Relaxed structures: CH4N2Se

Biaxial strain was applied to CH4N2Se in the (001) plane. Positive strain is tensile. The atoms and the rest of the lattice relaxed, so that the only stress is the imposed one.

CH4N2Se (P-421m), unstable to distortion according to a learned potential, relaxed in HSE06+D3 (VASP):
{"group": "P-42_1m", "cell": {"a": 6.237, "c": 5.708}, "sites": [["C", "2c", 0, 0.5, 0.2974], ["H", "4e", 0.1352, 0.3648, 0.0051], ["H", "4e", 0.2293, 0.2707, 0.2734], ["N", "4e", 0.1301, 0.3699, 0.1827], ["Se", "2c", 0, 0.5, 0.6235]]}

CH4N2Se (P-421m), unstable to distortion according to a learned potential, relaxed in rVV10 (our DFT code):
{"group": "P-42_1m", "cell": {"a": 6.179, "c": 5.715}, "sites": [["C", "2c", 0, 0.5, 0.2851], ["H", "4e", 0.1394, 0.3606, 0.9912], ["H", "4e", 0.2336, 0.2664, 0.2638], ["N", "4e", 0.133, 0.367, 0.1705], ["Se", "2c", 0, 0.5, 0.6165]]}

CH4N2Se (P-421m), unstable to distortion according to a learned potential, relaxed in r2SCAN+D3(BJ) (our DFT code):
{"group": "P-42_1m", "cell": {"a": 6.19, "c": 5.699}, "sites": [["C", "2c", 0, 0.5, 0.29], ["H", "4e", 0.1368, 0.3632, 0.9971], ["H", "4e", 0.2311, 0.2689, 0.2673], ["N", "4e", 0.1315, 0.3685, 0.1751], ["Se", "2c", 0, 0.5, 0.6171]]}

CH4N2Se (P-421m), +1% biaxial strain in the (001) plane, relaxed in HSE06+D3 (VASP):
{"group": "P-42_1m", "cell": {"a": 6.306, "c": 5.71}, "sites": [["C", "2c", 0, 0.5, 0.3023], ["H", "4e", 0.134, 0.366, 0.0103], ["H", "4e", 0.2269, 0.2731, 0.2781], ["N", "4e", 0.1288, 0.3712, 0.1878], ["Se", "2c", 0, 0.5, 0.6284]]}

CH4N2Se (P-421m), +1% biaxial strain in the (001) plane, relaxed in rVV10 (our DFT code):
{"group": "P-42_1m", "cell": {"a": 6.249, "c": 5.723}, "sites": [["C", "2c", 0, 0.5, 0.2926], ["H", "4e", 0.1375, 0.3625, 0.9988], ["H", "4e", 0.2313, 0.2687, 0.27], ["N", "4e", 0.1315, 0.3685, 0.1779], ["Se", "2c", 0, 0.5, 0.6235]]}

CH4N2Se (P-421m), +1% biaxial strain in the (001) plane, relaxed in r2SCAN+D3(BJ) (our DFT code):
{"group": "P-42_1m", "cell": {"a": 6.256, "c": 5.707}, "sites": [["C", "2c", 0, 0.5, 0.2962], ["H", "4e", 0.1351, 0.3649, 0.0035], ["H", "4e", 0.2288, 0.2712, 0.2725], ["N", "4e", 0.1301, 0.3699, 0.1813], ["Se", "2c", 0, 0.5, 0.6229]]}

CH4N2Se (P-421m), +2% biaxial strain in the (001) plane, relaxed in HSE06+D3 (VASP):
{"group": "P-42_1m", "cell": {"a": 6.369, "c": 5.715}, "sites": [["C", "2c", 0, 0.5, 0.3077], ["H", "4e", 0.1325, 0.3675, 0.0158], ["H", "4e", 0.2248, 0.2752, 0.2827], ["N", "4e", 0.1275, 0.3725, 0.1931], ["Se", "2c", 0, 0.5, 0.6334]]}

CH4N2Se (P-421m), +2% biaxial strain in the (001) plane, relaxed in rVV10 (our DFT code):
{"group": "P-42_1m", "cell": {"a": 6.311, "c": 5.727}, "sites": [["C", "2c", 0, 0.5, 0.2979], ["H", "4e", 0.1359, 0.3641, 0.0041], ["H", "4e", 0.2292, 0.2708, 0.2745], ["N", "4e", 0.1301, 0.3699, 0.1831], ["Se", "2c", 0, 0.5, 0.6286]]}

CH4N2Se (P-421m), +2% biaxial strain in the (001) plane, relaxed in r2SCAN+D3(BJ) (our DFT code):
{"group": "P-42_1m", "cell": {"a": 6.318, "c": 5.711}, "sites": [["C", "2c", 0, 0.5, 0.3014], ["H", "4e", 0.1336, 0.3664, 0.0087], ["H", "4e", 0.2267, 0.2733, 0.2769], ["N", "4e", 0.1288, 0.3712, 0.1864], ["Se", "2c", 0, 0.5, 0.6277]]}

CH4N2Se (P-421m), +3% biaxial strain in the (001) plane, relaxed in HSE06+D3 (VASP):
{"group": "P-42_1m", "cell": {"a": 6.431, "c": 5.73}, "sites": [["C", "2c", 0, 0.5, 0.3154], ["H", "4e", 0.1309, 0.3691, 0.024], ["H", "4e", 0.2228, 0.2772, 0.2894], ["N", "4e", 0.1262, 0.3738, 0.2008], ["Se", "2c", 0, 0.5, 0.6402]]}

CH4N2Se (P-421m), +3% biaxial strain in the (001) plane, relaxed in rVV10 (our DFT code):
{"group": "P-42_1m", "cell": {"a": 6.372, "c": 5.73}, "sites": [["C", "2c", 0, 0.5, 0.303], ["H", "4e", 0.1344, 0.3656, 0.0093], ["H", "4e", 0.2271, 0.2729, 0.2788], ["N", "4e", 0.1289, 0.3711, 0.1881], ["Se", "2c", 0, 0.5, 0.6335]]}

CH4N2Se (P-421m), +3% biaxial strain in the (001) plane, relaxed in r2SCAN+D3(BJ) (our DFT code):
{"group": "P-42_1m", "cell": {"a": 6.38, "c": 5.716}, "sites": [["C", "2c", 0, 0.5, 0.3064], ["H", "4e", 0.1321, 0.3679, 0.0139], ["H", "4e", 0.2246, 0.2754, 0.2812], ["N", "4e", 0.1275, 0.3725, 0.1913], ["Se", "2c", 0, 0.5, 0.6325]]}

CH4N2Se (P-421m), +3% biaxial strain in the (001) plane, other dimensions held, relaxed in HSE06+D3 (VASP):
{"group": "P-42_1m", "cell": {"a": 6.431, "c": 5.71}, "sites": [["C", "2c", 0, 0.5, 0.3147], ["H", "4e", 0.1311, 0.3689, 0.0225], ["H", "4e", 0.2227, 0.2773, 0.2891], ["N", "4e", 0.1262, 0.3738, 0.1999], ["Se", "2c", 0, 0.5, 0.6406]]}

CH4N2Se (P-421m), +3% biaxial strain in the (001) plane, other dimensions held, relaxed in rVV10 (our DFT code):
{"group": "P-42_1m", "cell": {"a": 6.372, "c": 5.718}, "sites": [["C", "2c", 0, 0.5, 0.3023], ["H", "4e", 0.1346, 0.3654, 0.0081], ["H", "4e", 0.2271, 0.2729, 0.2783], ["N", "4e", 0.1289, 0.3711, 0.1872], ["Se", "2c", 0, 0.5, 0.6334]]}

CH4N2Se (P-421m), +3% biaxial strain in the (001) plane, other dimensions held, relaxed in r2SCAN+D3(BJ) (our DFT code):
{"group": "P-42_1m", "cell": {"a": 6.38, "c": 5.701}, "sites": [["C", "2c", 0, 0.5, 0.3057], ["H", "4e", 0.1323, 0.3677, 0.0125], ["H", "4e", 0.2245, 0.2755, 0.2808], ["N", "4e", 0.1275, 0.3725, 0.1904], ["Se", "2c", 0, 0.5, 0.6325]]}
